Computed properties of VNiGa (P-6m2)

The starting structure is a calculated one from the Alexandria database (agm001266973).

r2SCAN: meta-GGA DFT (our DFT code), gave the structure
HSE06: hybrid DFT (our DFT code), at the r2SCAN geometry
PBEsol: plane-wave DFT (our DFT code), relaxed for itself
MACE-MPA-0: machine-learned potential, relaxed for itself

Computing times, on virtual CPUs of a shared AMD EPYC server
Method | k-points | One run
r2SCAN (our DFT code) | 11×11×14 | 32 s on 1 CPU
r2SCAN (VASP) | 11×11×14 | not given
PBEsol (our DFT code) | 11×11×14 | 22 s on 1 CPU
MS-PBEl (VASP) | 11×11×14 | not given
r2SCAN (our DFT code, second run) | 11×11×14 | 21 s on 1 CPU
HSE06 (our DFT code) | 10×10×13 | 57 s on 4 CPUs
HSE03 (our DFT code) | 10×10×13 | 46 s on 4 CPUs
MACE-MPA-0 | n/a | under 1 s on 1 CPU
PBEsol+DMFT (w2dynamics) | 12×10×10 | not given
One run is the wall time to compute the 3-atom cell from scratch, at fixed geometry with those k-points, plus any analysis of its bands, orbitals and charges, which differs between methods. DMFT's k-points and times are for primitive cells, which can have fewer atoms, and one run covers its bands and all the iterations of its loop.

The properties listed below are for a state with no moment on Ni. The Fermi velocity is from interpolated bands, which at times puts it 10 to 20% too low. HSE06 tends to make a metal's bands too wide and its moments too large, so a GGA is often nearer to measurement. The density of states is a broadened average over interpolated bands, and can be 20% or more from the value at the Fermi level itself.

The crystal is hexagonal (P-6m2). Its primitive cell in extended XYZ format, in Å:
3
Lattice="2.0371 -3.5284 0 2.0371 3.5284 0 0 0 2.6257" pbc="T T T"
V 0 0 0
Ni 2.037 -1.176 1.313
Ga 2.037 1.176 1.313

At 0 K, PBEsol finds no imaginary vibration at the zone centre.

Property | Method and value
Formation energy (eV/atom) | r2SCAN gives −0.233, PBEsol gives −0.255, MACE-MPA-0 gives −0.240
Volume per atom (Å³) | r2SCAN gives 12.58, PBEsol gives 12.43, MACE-MPA-0 gives 12.70
Bulk modulus (GPa) | PBEsol gives 184, MACE-MPA-0 gives 151
Density of states at E_F (states/eV per atom) | r2SCAN gives 0.98, HSE06 gives 0.37, PBEsol gives 1.07
Shear modulus (GPa) | PBEsol gives 76, MACE-MPA-0 gives 58
Debye temperature from elasticity (K) | PBEsol gives 443, MACE-MPA-0 gives 390
Highest phonon at Γ (cm⁻¹) | PBEsol gives 296, MACE-MPA-0 gives 237
Mean Fermi velocity (10⁵ m/s) | r2SCAN gives 1.8, HSE06 gives 1.7, PBEsol gives 1.9

It has no band gap in r2SCAN, and the states at the Fermi level are mainly V d and Ni d. It has none in HSE06 or HSE03 either. Dynamical mean-field theory (PBEsol+DMFT in w2dynamics; U = 8.5 eV and J = 0.93 eV on Ni d; U = 4.9 eV and J = 0.64 eV on V d) describes the paramagnet at 600 K. Such results depend on U and J. The paramagnet is a Fermi liquid. It has a mass enhancement of 1.6 and no large unscreened d moment.